Cubic ZrIn3N4 from first principles

This crystal was derived from HfN (Fm-3m) by replacing 25% of the Hf by Zr in an ordered pattern, then replacing Hf by In.

Our DFT code relaxed the cell in PBEsol, with our DFT code's soft PAW datasets, plane waves to 420 eV, Gaussian smearing of 0.1 eV. A copy was also relaxed with the machine-learned potential MACE-MPA-0 and r2SCAN (our DFT code).

Computing times, on virtual CPUs of a shared Intel Xeon (Granite Rapids) server
Method | k-points | One run
PBEsol (our DFT code) | 9×9×9 | 34 s on 1 CPU
r2SCAN (our DFT code) | 9×9×9 | 19 s on 1 CPU
MACE-MPA-0 | n/a | under 1 s on 1 CPU
One run is the wall time to compute the 8-atom cell from scratch, at fixed geometry with those k-points, plus any analysis of its bands, orbitals and charges, which differs between methods.

PBEsol: This metal's shear constants change too much with the k-mesh or smearing to give. The density of states is a broadened average over interpolated bands, and can be 20% or more from the value at the Fermi level itself.

data_ZrIn3N4
_symmetry_space_group_name_H-M 'Pm-3m'
_symmetry_Int_Tables_number 221
_cell_length_a 4.667
_cell_length_b 4.667
_cell_length_c 4.667
_cell_angle_alpha 90
_cell_angle_beta 90
_cell_angle_gamma 90
loop_
_atom_site_label
_atom_site_fract_x
_atom_site_fract_y
_atom_site_fract_z
N1 0.5 0.5 0.5
N2 0 0 0.5
Zr1 0 0 0
In1 0 0.5 0.5

Formation energy (eV/atom): PBEsol gives −0.206, MACE-MPA-0 gives −0.115, r2SCAN gives −0.282
Volume per atom (Å³): PBEsol gives 12.71, MACE-MPA-0 gives 13.14, r2SCAN gives 12.84
Bulk modulus (GPa): PBEsol gives 183, MACE-MPA-0 gives 158, r2SCAN gives 185
Density of states at E_F (states/eV per atom): PBEsol gives 0.27, r2SCAN gives 0.27

It has no band gap in PBEsol. Local-orbital LDA in the program SIESTA disagrees on the formation energy, giving −0.625 eV/atom. LDA in the program VASP disagrees on the formation energy, giving −0.418 eV/atom.

At 0 K, PBEsol finds no imaginary vibration at the zone centre, though MACE-MPA-0 finds it unstable, with imaginary vibration in a supercell of 64 atoms (down to 52i cm⁻¹).